Crystal record: LiNb3O8 (Cm)

The starting structure is a calculated one from the Alexandria database (agm002158583).

Structure relaxed by r2SCAN in our DFT code. Also run on that structure: the hybrid HSE06 (VASP). Relaxed separately: PBEsol (our DFT code) and the machine-learned potential SevenNet-0.

Computing times, on virtual CPUs of a shared AMD EPYC server
Method | k-points | One run
r2SCAN (our DFT code) | 7×7×4 | 79 s on 1 CPU
PBEsol (our DFT code) | 7×7×4 | 61 s on 1 CPU
r2SCAN+D3(BJ)-ATM (our DFT code) | 7×7×4 | 59 s on 1 CPU
SCAN+rVV10 (VASP) | 7×7×4 | not given
DD-r2SCANH (VASP) | 4×4×2 | not given
HSE06 (VASP) | 4×4×2 | not given
SevenNet-0 | n/a | under 1 s on 1 CPU
One run is the wall time to compute the 12-atom cell from scratch, at fixed geometry with those k-points, plus any analysis of its bands, orbitals and charges, which differs between methods. One run of DD-r2SCANH (VASP) leaves out the run for its permittivity.

{"space_group": "Cm (No. 8)", "abc_angstrom": [12.978, 3.835, 6.748], "angles": [90, 107.84, 90], "sites": [["Li", "2a", 0.0007, 0, 0.0014], ["O", "2a", 0.048, 0, 0.293], ["O", "2a", 0.1345, 0, 0.9116], ["O", "2a", 0.2373, 0, 0.6339], ["O", "2a", 0.3176, 0, 0.3052], ["O", "2a", 0.4247, 0, 0.9043], ["O", "2a", 0.5441, 0, 0.5932], ["O", "2a", 0.8046, 0, 0.9889], ["O", "2a", 0.9209, 0, 0.6032], ["Nb", "2a", 0.0814, 0, 0.5623], ["Nb", "2a", 0.2827, 0, 0.0142], ["Nb", "2a", 0.3834, 0, 0.6118]]}

Li has 4 O at 1.87 to 2.16 Å; Nb has 6 O at 1.73 to 2.45 Å.

At 0 K, r2SCAN finds no imaginary vibration at the zone centre.

Property | r2SCAN | HSE06 | PBEsol | SevenNet-0
Band gap (eV) | 2.77 | 3.83 | 2.40 | n/a
Formation energy (eV/atom) | −2.803 | n/a | −2.631 | −2.511
Volume per atom (Å³) | 13.32 | n/a | 13.24 | 13.96
Mean static permittivity | 28.7 | n/a | 30.5 | n/a
Bulk modulus (GPa) | n/a | n/a | 122 | 99
Mean electronic permittivity | 4.52 | n/a | 4.95 | n/a

In r2SCAN the valence edge is mainly O p; the conduction edge is mainly Nb d.